Monoclinic Sb8Te3Se3 from first principles

This crystal was built from Bi8Te3Se3 (C2/m; itself made from Bi4Te3 by substitution) by replacing Bi by Sb.

PBE: plane-wave DFT (VASP), gave the structure
PET-OMAD-S+D3(BJ): machine-learned potential, relaxed for itself

Computing times, on virtual CPUs of a shared server
Method | k-points | One run
PBE (VASP) | 6×4×6 | 4.9 min on 4 CPUs
PET-OMAD-S+D3(BJ) | n/a | under 1 s on 1 CPU
One run is the wall time to compute the 14-atom cell from scratch, at fixed geometry with those k-points, plus any analysis of its bands, orbitals and charges, which differs between methods.

The crystal is monoclinic (C2/m). Its primitive cell in fractional coordinates:
a, b, c = 4.27, 7.378, 14.09 Å; α, β, γ = 94.83°, 98.71°, 90°
Se 0 0 0
Se 0.6243 0.2052 0.2487
Se 0.3757 0.7948 0.7513
Te 0.8716 0.2897 0.7432
Te 0.5 0.5 0
Te 0.1284 0.7103 0.2568
Sb 0.4327 0.1322 0.8655
Sb 0.0697 0.3426 0.1394
Sb 0.2219 0.0766 0.4438
Sb 0.279 0.4287 0.558
Sb 0.9303 0.6574 0.8606
Sb 0.5673 0.8678 0.1345
Sb 0.721 0.5713 0.442
Sb 0.7781 0.9234 0.5562

At 0 K, PET-OMAD-S+D3(BJ) finds no imaginary vibration in a supercell of 28 atoms.

Property | Method and value
Formation energy (eV/atom) | PBE gives −0.127, PET-OMAD-S+D3(BJ) gives −0.123
Volume per atom (Å³) | PBE gives 31.22, PET-OMAD-S+D3(BJ) gives 27.47
Bulk modulus (GPa) | PET-OMAD-S+D3(BJ) gives 49

It has no band gap in PBE.